Crystal record: Ni3Sc2S2 (R-3m)

Ni3Sc2S2 was modelled from Ni3In2S2 (R-3m) by replacing In by Sc.

How was it computed?
Structure relaxed by PBEsol in our DFT code. Relaxed separately: the machine-learned potential MACE-MPA-0, r2SCAN (our DFT code) and PBE (VASP).

Computing times, on virtual CPUs of a shared Intel Xeon (Granite Rapids) server
Method | k-points | One run
PBEsol (our DFT code) | 8×8×8 | 41 s on 1 CPU
PBE (VASP) | 8×8×8 | not given
r2SCAN (our DFT code) | 8×8×8 | 57 s on 1 CPU
MACE-MPA-0 | n/a | under 1 s on 1 CPU
One run is the wall time to compute the 7-atom cell from scratch, at fixed geometry with those k-points, plus any analysis of its bands, orbitals and charges, which differs between methods.

The density of states is a broadened average over interpolated bands, and can be 20% or more from the value at the Fermi level itself. The properties listed below are for a state with no moment on Ni. The formation energy's elemental references include the S8 molecule.

Where are the atoms?
The crystal is trigonal, R-3m (No. 166, hexagonal axes), with a = 5.143 Å, c = 13.316 Å. Its sites are S 6c (0, 0, 0.2852); Ni 9d (0, 1/2, 1/2); Sc 3b (0, 0, 1/2), 3a (0, 0, 0).

What does the calculation predict?
Property | Method and value
Formation energy (eV/atom) | PBEsol gives −0.852, MACE-MPA-0 gives −0.750, r2SCAN gives −0.864, PBE gives −0.766
Volume per atom (Å³) | PBEsol gives 14.52, MACE-MPA-0 gives 15.11, r2SCAN gives 14.95, PBE gives 15.24
Bulk modulus (GPa) | PBEsol gives 108, MACE-MPA-0 gives 87
Density of states at E_F (states/eV per atom) | PBEsol gives 0.45, r2SCAN gives 0.42, PBE gives 0.47
Shear modulus (GPa) | PBEsol gives 51, MACE-MPA-0 gives 43
Debye temperature from elasticity (K) | PBEsol gives 417, MACE-MPA-0 gives 388
Highest phonon at Γ (cm⁻¹) | PBEsol gives 404, MACE-MPA-0 gives 298

It has no band gap in PBEsol, and the states at the Fermi level are mainly Sc d and Ni d.

What is known of its stability?
At 0 K, PBEsol finds it unstable, with imaginary vibration at the zone centre (down to 41i cm⁻¹).